La8As2Te4SeS (C2/m)

This crystal was modelled from La4SbTe2Se (P2/m) by replacing 50% of the Se by S in an ordered pattern, then replacing Sb by As.

Method
Our DFT code relaxed the cell in r2SCAN, with our DFT code's soft PAW datasets, plane waves to 500 eV, Gaussian smearing of 0.1 eV. A copy was also relaxed with the hybrid HSE06 (our DFT code) and PBEsol (our DFT code).

Computing times, on virtual CPUs of a shared AMD EPYC server
Method | k-points | One run
r2SCAN (our DFT code) | 5×5×5 | 2.4 min on 2 CPUs
PBEsol (our DFT code) | 5×5×5 | 89 s on 2 CPUs
r2SCAN+SOC (our DFT code) | 5×5×5 | 3.5 min on 8 CPUs
HSE06 (our DFT code) | 5×5×5 | 76 s on 16 CPUs
One run is the wall time to compute the 16-atom cell from scratch, at fixed geometry with those k-points, plus any analysis of its bands, orbitals and charges, which differs between methods.

The formation energy's elemental references include the S8 molecule. HSE06 tends to make a metal's bands too wide and its moments too large, so a GGA is often nearer to measurement. The density of states is a broadened average over interpolated bands, and can be 20% or more from the value at the Fermi level itself.

Structure
The crystal is monoclinic (C2/m). Its primitive cell in fractional coordinates:
a, b, c = 8.818, 8.818, 8.985 Å; α, β, γ = 119.28°, 119.28°, 60.12°
S 0 0.5 0
Se 0.5 0 0
As 0 0 0
As 0.5 0.5 0
Te 0.5 0 0.5
Te 0 0.5 0.5
Te 0 0 0.5
Te 0.5 0.5 0.5
La 0.255 0.2658 0.7803
La 0.7658 0.755 0.7803
La 0.745 0.7342 0.2197
La 0.2342 0.245 0.2197
La 0.2383 0.7383 0.2189
La 0.7428 0.2428 0.2227
La 0.2572 0.7572 0.7773
La 0.7617 0.2617 0.7811

Stability
At 0 K, PBEsol finds no imaginary vibration at the zone centre.

Properties
Property | r2SCAN | HSE06 | PBEsol
Formation energy (eV/atom) | −2.006 | −1.975 | −1.755
Volume per atom (Å³) | 31.24 | 30.80 | 29.82
Bulk modulus (GPa) | 64 | n/a | 68
Density of states within 0.4 eV of E_F (states/eV per atom) | 0.47 | 0.36 | 0.49
Shear modulus (GPa) | 35 | n/a | 35

It has no band gap in r2SCAN, and the states at the Fermi level are mainly La d. It has none in HSE06 either. BEEF-vdW in the program VASP disagrees on the density of states within 0.4 eV of E_F, giving 0.63 states/eV per atom.